Hexagonal Co6Hg3Al2 from first principles

The starting structure is that of Au6Hg5 (P63/mcm), with Au replaced by Co, and the Hg on one of its sites replaced by Al.

VASP relaxed the atoms and the lattice in PBE, with PBE PAW potentials (Al, Co, Hg), a 520 eV cutoff, Gaussian smearing of 0.1 eV and 5×5×3 k-points along the computed cell's own vectors. The spins are collinear and spin–orbit coupling is left out, so no moment has an orbital part. An atom's moment is the part within a sphere round it, so the atoms' moments needn't add up to the cell's. In a test, such moments on V to Ni lay typically 0.2 to 0.4 μB from measured ordered moments. In a test, a search of spin orders like the one below ended with antiparallel spins for three in four known antiferromagnets, and with parallel ones for seven in eight ferromagnets.

Computing times, on virtual CPUs of a shared Intel Xeon server
Method | k-points | Work | Runs | Total CPU time
PBE (VASP) | 5×5×3 | 1 cell of 22 atoms, relaxed | 7 | 6.6 h
A total includes any relaxation, mostly from another method's geometry, and further runs for band edges, spin states, other properties or references, whose cells and meshes can differ.

A machine-learned potential finds that the relaxed structure, once disturbed, distorts and gains about 87 meV per atom or more. The PBE formation energy is against the pure elements, each relaxed by the same method, and has no fitted corrections. In a test on known compounds, such values lay typically 0.05 eV per atom from measured enthalpies, and over 0.18 in one case of ten.

The crystal is hexagonal, P63/mcm (No. 193), with a = 6.648 Å, c = 8.626 Å. These and the sites are of the conventional cell, and the computed one has 22 atoms.

Element | Site | Position | Spin moment in PBE (μB)
Al | 4d | 1/3, 2/3, 0 | −0.01
Co | 12k | 0, 0.2225, 0.1047 | 1.62
Hg | 6g | 0, 0.5783, 1/4 | −0.01

Net spin moment of the 22-atom cell: PBE gives 18.99 μB
Formation energy: PBE gives 0.283 eV/atom
Volume: PBE gives 15.01 Å³ per atom

In PBE the state given has parallel spins, and no gap or one of under 0.1 eV. Its spins started with sizes of 2.5 μB on Co. The crystal was first relaxed from a start with parallel spins, and two other patterns of signs were then tried at that geometry. The first state is the one given. The nearest other had antiparallel spins that cancel, and lay 265 meV per atom of Co above it. An order that wasn't tried may lie lower. The relaxation kept the symmetry of the atoms and their starting spins. Any distortions of under 0.02 Å were then averaged out.

As the formation energy is positive, the crystal is unstable against its elements in this method.